Relaxed structures: Nb3WMo3

A uniaxial stress strained Nb3WMo3 along [010]. Positive strain is tensile. Indices refer to the conventional cell of the ordered crystal (Fmm2). The atoms and the rest of the lattice relaxed, so that the only stress is the imposed one.

Nb3WMo3 (Fmm2), relaxed in PBEsol (VASP):
{"group": "Fmm2", "cell": {"a": 3.18, "b": 4.51, "c": 31.662}, "sites": [["Mo", "4a", 0, 0, 0.0004], ["Mo", "4a", 0, 0, 0.4321], ["Mo", "4a", 0, 0, 0.5688], ["Nb", "4a", 0, 0, 0.1406], ["Nb", "4a", 0, 0, 0.2847], ["Nb", "4a", 0, 0, 0.8606], ["W", "4a", 0, 0, 0.7127]]}

Nb3WMo3 (Fmm2), -0.75% uniaxial strain along [010], relaxed in r2SCAN (VASP):
{"group": "Fmm2", "cell": {"a": 3.209, "b": 4.506, "c": 32.08}, "sites": [["Mo", "4a", 0, 0, 0.0005], ["Mo", "4a", 0, 0, 0.4324], ["Mo", "4a", 0, 0, 0.5687], ["Nb", "4a", 0, 0, 0.1405], ["Nb", "4a", 0, 0, 0.2845], ["Nb", "4a", 0, 0, 0.8608], ["W", "4a", 0, 0, 0.7126]]}

Nb3WMo3 (Fmm2), -0.75% uniaxial strain along [010], relaxed in PBEsol (VASP):
{"group": "Fmm2", "cell": {"a": 3.184, "b": 4.476, "c": 31.786}, "sites": [["Mo", "4a", 0, 0, 0.0005], ["Mo", "4a", 0, 0, 0.4321], ["Mo", "4a", 0, 0, 0.5688], ["Nb", "4a", 0, 0, 0.1405], ["Nb", "4a", 0, 0, 0.2847], ["Nb", "4a", 0, 0, 0.8606], ["W", "4a", 0, 0, 0.7127]]}

Nb3WMo3 (Fmm2), -1.5% uniaxial strain along [010], relaxed in r2SCAN (VASP):
{"group": "Fmm2", "cell": {"a": 3.213, "b": 4.471, "c": 32.207}, "sites": [["Mo", "4a", 0, 0, 0.0006], ["Mo", "4a", 0, 0, 0.4324], ["Mo", "4a", 0, 0, 0.5687], ["Nb", "4a", 0, 0, 0.1405], ["Nb", "4a", 0, 0, 0.2845], ["Nb", "4a", 0, 0, 0.8607], ["W", "4a", 0, 0, 0.7126]]}

Nb3WMo3 (Fmm2), -1.5% uniaxial strain along [010], relaxed in PBEsol (VASP):
{"group": "Fmm2", "cell": {"a": 3.189, "b": 4.442, "c": 31.902}, "sites": [["Mo", "4a", 0, 0, 0.0005], ["Mo", "4a", 0, 0, 0.4322], ["Mo", "4a", 0, 0, 0.5688], ["Nb", "4a", 0, 0, 0.1405], ["Nb", "4a", 0, 0, 0.2847], ["Nb", "4a", 0, 0, 0.8606], ["W", "4a", 0, 0, 0.7127]]}

Nb3WMo3 (Fmm2), -2.25% uniaxial strain along [010], relaxed in r2SCAN (VASP):
{"group": "Fmm2", "cell": {"a": 3.218, "b": 4.437, "c": 32.333}, "sites": [["Mo", "4a", 0, 0, 0.0006], ["Mo", "4a", 0, 0, 0.4324], ["Mo", "4a", 0, 0, 0.5687], ["Nb", "4a", 0, 0, 0.1406], ["Nb", "4a", 0, 0, 0.2845], ["Nb", "4a", 0, 0, 0.8607], ["W", "4a", 0, 0, 0.7125]]}

Nb3WMo3 (Fmm2), -2.25% uniaxial strain along [010], relaxed in PBEsol (VASP):
{"group": "Fmm2", "cell": {"a": 3.195, "b": 4.408, "c": 32.02}, "sites": [["Mo", "4a", 0, 0, 0.0005], ["Mo", "4a", 0, 0, 0.4322], ["Mo", "4a", 0, 0, 0.5688], ["Nb", "4a", 0, 0, 0.1406], ["Nb", "4a", 0, 0, 0.2847], ["Nb", "4a", 0, 0, 0.8606], ["W", "4a", 0, 0, 0.7127]]}

Nb3WMo3 (Fmm2), -2.25% uniaxial strain along [010], other dimensions held, relaxed in r2SCAN (VASP):
{"group": "Fmm2", "cell": {"a": 3.204, "b": 4.437, "c": 31.948}, "sites": [["Mo", "4a", 0, 0, 0.0005], ["Mo", "4a", 0, 0, 0.4322], ["Mo", "4a", 0, 0, 0.5688], ["Nb", "4a", 0, 0, 0.1406], ["Nb", "4a", 0, 0, 0.2847], ["Nb", "4a", 0, 0, 0.8606], ["W", "4a", 0, 0, 0.7127]]}

Nb3WMo3 (Fmm2), -2.25% uniaxial strain along [010], other dimensions held, relaxed in PBEsol (VASP):
{"group": "Fmm2", "cell": {"a": 3.18, "b": 4.408, "c": 31.662}, "sites": [["Mo", "4a", 0, 0, 0.0004], ["Mo", "4a", 0, 0, 0.432], ["Mo", "4a", 0, 0, 0.5689], ["Nb", "4a", 0, 0, 0.1406], ["Nb", "4a", 0, 0, 0.2849], ["Nb", "4a", 0, 0, 0.8605], ["W", "4a", 0, 0, 0.7128]]}
